Computed properties of Mg3Se2Te (Cc)

The starting structure is a calculated one from the Alexandria database (agm005893158).

Structure relaxed by HSE06 in our DFT code. Also run on that structure: r2SCAN+rVV10 (VASP). Relaxed separately: r2SCAN (our DFT code) and the machine-learned potential PET-OMat-S.

Computing times, on virtual CPUs of a shared AMD EPYC server
Method | k-points | One run
HSE06 (our DFT code) | 4×4×4 | 89 s on 4 CPUs
HSE06 (VASP) | 2×2×2 | not given
r2SCAN (our DFT code) | 4×4×4 | 99 s on 1 CPU
r2SCAN+rVV10 (VASP) | 4×4×4 | not given
MGGAC (VASP) | 4×4×4 | not given
HISS (our DFT code) | 2×2×2 | 91 s on 1 CPU
PET-OMat-S | n/a | under 1 s on 1 CPU
One run is the wall time to compute the 12-atom cell from scratch, at fixed geometry with those k-points, plus any analysis of its bands, orbitals and charges, which differs between methods. Semilocal runs correct the energies, forces and stresses of HSE06 (VASP) and HISS (our DFT code) for a coarse k-mesh, and a single run's time leaves them out.

Spin-orbit coupling is left out of the properties listed below, though the crystal holds Te.

Monoclinic, Cc (No. 9), with a = 7.492 Å, b = 12.992 Å, c = 7.482 Å, β = 109.3°
Mg 4a (0.000, 0.0825, 0.000), 4a (0.474, 0.7395, 0.498), 4a (0.470, 0.0942, 0.478)
Se 4a (0.108, 0.2458, 0.866), 4a (0.106, 0.0826, 0.367)
Te 4a (0.107, 0.4142, 0.369)

Property | Method and value
Band gap (eV) | HSE06 gives 3.20, r2SCAN gives 2.97, r2SCAN+rVV10 gives 2.89
Formation energy (eV/atom) | HSE06 gives −1.278, r2SCAN gives −1.320, PET-OMat-S gives −1.118
Volume per atom (Å³) | HSE06 gives 28.63, r2SCAN gives 28.59, PET-OMat-S gives 29.29
Bulk modulus (GPa) | PET-OMat-S gives 39
Harmonic-mean electron mass (m_e) | r2SCAN gives 0.207, r2SCAN+rVV10 gives 0.202
Shear modulus (GPa) | PET-OMat-S gives 14
Debye temperature from elasticity (K) | PET-OMat-S gives 219
Highest TO phonon at Γ (cm⁻¹) | PET-OMat-S gives 283

In HSE06 the gap is nearly direct; the valence edge is mainly Te p and Se p; the conduction edge is mainly Se s, Mg s and Te s. LDA in the program VASP disagrees on the band gap, giving 2.09 eV.

At 0 K, PBEsol in our DFT code finds no imaginary vibration at the zone centre.